Relaxed structures: C9H5N

Hydrostatic pressure was applied to C9H5N. The atoms and the lattice relaxed at each pressure.

C9H5N (P-1), relaxed in r2SCAN+rVV10:
{"group": "P-1", "cell": {"a": 3.734, "b": 8.77, "c": 10.171, "alpha": 104.0, "beta": 93.62, "gamma": 92.63}, "sites": [["C", "2i", 0.0321, 0.7631, 0.7529], ["C", "2i", 0.0732, 0.2345, 0.1361], ["C", "2i", 0.143, 0.7572, 0.6283], ["C", "2i", 0.2414, 0.7506, 0.5153], ["C", "2i", 0.3366, 0.8742, 0.3276], ["C", "2i", 0.3525, 0.7436, 0.3842], ["C", "2i", 0.4202, 0.3965, 0.8231], ["C", "2i", 0.4453, 0.8598, 0.1977], ["C", "2i", 0.4793, 0.6052, 0.3059], ["H", "2i", 0.1827, 0.2411, 0.0413], ["H", "2i", 0.2386, 0.9835, 0.3836], ["H", "2i", 0.3232, 0.5029, 0.8858], ["H", "2i", 0.4354, 0.9594, 0.1518], ["H", "2i", 0.4966, 0.5014, 0.3452], ["N", "2i", 0.4353, 0.2723, 0.8775]]}

C9H5N (P-1), at 1 GPa, relaxed in r2SCAN+D3(BJ):
{"group": "P-1", "cell": {"a": 3.63, "b": 8.559, "c": 10.087, "alpha": 105.43, "beta": 94.16, "gamma": 93.86}, "sites": [["C", "2i", 0.0355, 0.7711, 0.768], ["C", "2i", 0.0692, 0.2228, 0.1194], ["C", "2i", 0.1421, 0.7605, 0.6409], ["C", "2i", 0.2361, 0.7494, 0.5257], ["C", "2i", 0.317, 0.8731, 0.3365], ["C", "2i", 0.3409, 0.7404, 0.3924], ["C", "2i", 0.4186, 0.8572, 0.2044], ["C", "2i", 0.4392, 0.4047, 0.8199], ["C", "2i", 0.4678, 0.5984, 0.3113], ["H", "2i", 0.1845, 0.2308, 0.0252], ["H", "2i", 0.2176, 0.9849, 0.3945], ["H", "2i", 0.3426, 0.5136, 0.885], ["H", "2i", 0.4022, 0.958, 0.1587], ["H", "2i", 0.4913, 0.4933, 0.3503], ["N", "2i", 0.4618, 0.2783, 0.8734]]}

C9H5N (P-1), at 1 GPa, relaxed in rVV10:
{"group": "P-1", "cell": {"a": 3.651, "b": 8.537, "c": 10.093, "alpha": 104.55, "beta": 94.85, "gamma": 93.43}, "sites": [["C", "2i", 0.036, 0.7715, 0.7668], ["C", "2i", 0.0677, 0.222, 0.1202], ["C", "2i", 0.1411, 0.7605, 0.6394], ["C", "2i", 0.2337, 0.7493, 0.5238], ["C", "2i", 0.3198, 0.8741, 0.3329], ["C", "2i", 0.3387, 0.7401, 0.3905], ["C", "2i", 0.4231, 0.8582, 0.2009], ["C", "2i", 0.4424, 0.4069, 0.8206], ["C", "2i", 0.4623, 0.5966, 0.3107], ["H", "2i", 0.1836, 0.2312, 0.0262], ["H", "2i", 0.2229, 0.9871, 0.3897], ["H", "2i", 0.3487, 0.5172, 0.8846], ["H", "2i", 0.4104, 0.9601, 0.154], ["H", "2i", 0.4817, 0.4902, 0.3509], ["N", "2i", 0.4596, 0.2789, 0.8757]]}

C9H5N (P-1), at 1 GPa, relaxed in r2SCAN+rVV10:
{"group": "P-1", "cell": {"a": 3.614, "b": 8.555, "c": 10.078, "alpha": 105.39, "beta": 94.38, "gamma": 93.87}, "sites": [["C", "2i", 0.0358, 0.7714, 0.768], ["C", "2i", 0.0689, 0.2226, 0.1194], ["C", "2i", 0.142, 0.7607, 0.6409], ["C", "2i", 0.2358, 0.7496, 0.5256], ["C", "2i", 0.3174, 0.8732, 0.3362], ["C", "2i", 0.3406, 0.7404, 0.3922], ["C", "2i", 0.4191, 0.8571, 0.2039], ["C", "2i", 0.4404, 0.4053, 0.8201], ["C", "2i", 0.4668, 0.5981, 0.3113], ["H", "2i", 0.1846, 0.2309, 0.0252], ["H", "2i", 0.2183, 0.9853, 0.3941], ["H", "2i", 0.3443, 0.5147, 0.8852], ["H", "2i", 0.4035, 0.958, 0.1579], ["H", "2i", 0.4899, 0.4929, 0.3506], ["N", "2i", 0.4622, 0.2788, 0.8738]]}

C9H5N (P-1), at 2 GPa, relaxed in r2SCAN+D3(BJ):
{"group": "P-1", "cell": {"a": 3.546, "b": 8.412, "c": 10.017, "alpha": 105.81, "beta": 94.68, "gamma": 94.6}, "sites": [["C", "2i", 0.0375, 0.7764, 0.7759], ["C", "2i", 0.0672, 0.2151, 0.1104], ["C", "2i", 0.141, 0.7627, 0.6473], ["C", "2i", 0.2321, 0.7485, 0.5306], ["C", "2i", 0.3078, 0.8728, 0.3399], ["C", "2i", 0.3337, 0.7383, 0.3959], ["C", "2i", 0.4059, 0.856, 0.2065], ["C", "2i", 0.4521, 0.4105, 0.8188], ["C", "2i", 0.4588, 0.5937, 0.3138], ["H", "2i", 0.1869, 0.2245, 0.0166], ["H", "2i", 0.209, 0.9866, 0.3986], ["H", "2i", 0.3566, 0.5214, 0.885], ["H", "2i", 0.388, 0.9579, 0.1603], ["H", "2i", 0.4844, 0.4874, 0.3533], ["N", "2i", 0.4768, 0.2823, 0.8724]]}

C9H5N (P-1), at 2 GPa, relaxed in rVV10:
{"group": "P-1", "cell": {"a": 3.571, "b": 8.409, "c": 10.038, "alpha": 105.39, "beta": 95.21, "gamma": 94.16}, "sites": [["C", "2i", 0.038, 0.7773, 0.7752], ["C", "2i", 0.0658, 0.2136, 0.1107], ["C", "2i", 0.1399, 0.7629, 0.6462], ["C", "2i", 0.2303, 0.7482, 0.5292], ["C", "2i", 0.3106, 0.8733, 0.3376], ["C", "2i", 0.3325, 0.7377, 0.3945], ["C", "2i", 0.4108, 0.8563, 0.2043], ["C", "2i", 0.4523, 0.4129, 0.8195], ["C", "2i", 0.456, 0.5917, 0.3131], ["H", "2i", 0.1853, 0.2243, 0.0172], ["H", "2i", 0.213, 0.9881, 0.3956], ["H", "2i", 0.3589, 0.5249, 0.8852], ["H", "2i", 0.3958, 0.9592, 0.1575], ["H", "2i", 0.4783, 0.4845, 0.3532], ["N", "2i", 0.4726, 0.2833, 0.8741]]}

C9H5N (P-1), at 2 GPa, relaxed in r2SCAN+rVV10:
{"group": "P-1", "cell": {"a": 3.535, "b": 8.414, "c": 10.012, "alpha": 105.86, "beta": 94.86, "gamma": 94.53}, "sites": [["C", "2i", 0.0376, 0.7767, 0.776], ["C", "2i", 0.0668, 0.2149, 0.1102], ["C", "2i", 0.1406, 0.7629, 0.6473], ["C", "2i", 0.2315, 0.7486, 0.5305], ["C", "2i", 0.3085, 0.873, 0.3399], ["C", "2i", 0.3333, 0.7383, 0.3958], ["C", "2i", 0.4072, 0.8558, 0.2065], ["C", "2i", 0.4526, 0.4111, 0.819], ["C", "2i", 0.4579, 0.5933, 0.3137], ["H", "2i", 0.1864, 0.2245, 0.0164], ["H", "2i", 0.2099, 0.987, 0.3987], ["H", "2i", 0.3576, 0.5223, 0.8853], ["H", "2i", 0.3904, 0.958, 0.1602], ["H", "2i", 0.4827, 0.4869, 0.3533], ["N", "2i", 0.4761, 0.2827, 0.8725]]}

C9H5N (P-1), at 4 GPa, relaxed in rVV10:
{"group": "P-1", "cell": {"a": 3.459, "b": 8.237, "c": 9.94, "alpha": 106.01, "beta": 95.96, "gamma": 94.76}, "sites": [["C", "2i", 0.0397, 0.7846, 0.7855], ["C", "2i", 0.0642, 0.2029, 0.0989], ["C", "2i", 0.1367, 0.766, 0.6544], ["C", "2i", 0.2231, 0.7469, 0.5353], ["C", "2i", 0.3013, 0.873, 0.3426], ["C", "2i", 0.3225, 0.7346, 0.399], ["C", "2i", 0.3996, 0.8548, 0.2079], ["C", "2i", 0.4431, 0.5849, 0.3159], ["C", "2i", 0.4681, 0.4211, 0.8184], ["H", "2i", 0.1886, 0.2155, 0.0058], ["H", "2i", 0.2052, 0.9907, 0.4019], ["H", "2i", 0.3767, 0.5358, 0.8858], ["H", "2i", 0.386, 0.9594, 0.1611], ["H", "2i", 0.4662, 0.4761, 0.3564], ["N", "2i", 0.4879, 0.2887, 0.8725]]}

C9H5N (P-1), at 4 GPa, relaxed in r2SCAN+rVV10:
{"group": "P-1", "cell": {"a": 3.427, "b": 8.235, "c": 9.899, "alpha": 106.27, "beta": 95.82, "gamma": 94.95}, "sites": [["C", "2i", 0.0393, 0.7838, 0.7855], ["C", "2i", 0.0657, 0.2049, 0.0993], ["C", "2i", 0.1376, 0.7661, 0.6547], ["C", "2i", 0.2244, 0.7476, 0.5358], ["C", "2i", 0.301, 0.873, 0.3437], ["C", "2i", 0.3237, 0.7353, 0.3995], ["C", "2i", 0.3986, 0.8545, 0.2088], ["C", "2i", 0.4446, 0.5864, 0.3161], ["C", "2i", 0.4677, 0.4194, 0.8182], ["H", "2i", 0.1903, 0.2168, 0.006], ["H", "2i", 0.2047, 0.9902, 0.4034], ["H", "2i", 0.3751, 0.5335, 0.886], ["H", "2i", 0.3843, 0.9586, 0.1622], ["H", "2i", 0.4689, 0.4783, 0.3563], ["N", "2i", 0.4893, 0.2881, 0.8717]]}
